Relaxed structures: MgSnZn2O4

In MgSnZn2O4, every Mg atom was replaced by Ca or Cu. Each began in the structure of MgSnZn2O4, and the atoms and the lattice relaxed within its symmetry.

MgSnZn2O4 (Pmm2), relaxed in r2SCAN (VASP):
{"group": "Pmm2", "cell": {"a": 3.387, "b": 7.049, "c": 4.649}, "sites": [["Mg", "1a", 0, 0, 0.3567], ["O", "1c", 0.5, 0, 0.582], ["O", "1d", 0.5, 0.5, 0.9547], ["O", "2g", 0, 0.2058, 0.0764], ["Sn", "1b", 0, 0.5, 0.2443], ["Zn", "2h", 0.5, 0.2171, 0.8547]]}

MgSnZn2O4 (Pmm2), relaxed in PBEsol (VASP):
{"group": "Pmm2", "cell": {"a": 3.393, "b": 7.057, "c": 4.611}, "sites": [["Mg", "1a", 0, 0, 0.3578], ["O", "1c", 0.5, 0, 0.5834], ["O", "1d", 0.5, 0.5, 0.9521], ["O", "2g", 0, 0.207, 0.076], ["Sn", "1b", 0, 0.5, 0.2477], ["Zn", "2h", 0.5, 0.2184, 0.8535]]}

CaSnZn2O4 (Pmm2), relaxed in PBEsol (VASP):
{"group": "Pmm2", "cell": {"a": 3.575, "b": 7.063, "c": 5.028}, "sites": [["Ca", "1a", 0, 0, 0.3721], ["O", "1c", 0.5, 0, 0.6278], ["O", "1d", 0.5, 0.5, 0.9602], ["O", "2g", 0, 0.215, 0.0472], ["Sn", "1b", 0, 0.5, 0.2138], ["Zn", "2h", 0.5, 0.22, 0.8658]]}

CuSnZn2O4 (Pmm2), spin-polarized, relaxed in PBEsol (VASP):
{"group": "Pmm2", "cell": {"a": 3.349, "b": 7.039, "c": 4.653}, "sites": [["Cu", "1a", 0, 0, 0.3672], ["O", "1c", 0.5, 0, 0.5884], ["O", "1d", 0.5, 0.5, 0.9412], ["O", "2g", 0, 0.2066, 0.0782], ["Sn", "1b", 0, 0.5, 0.2394], ["Zn", "2h", 0.5, 0.2154, 0.8538]]}
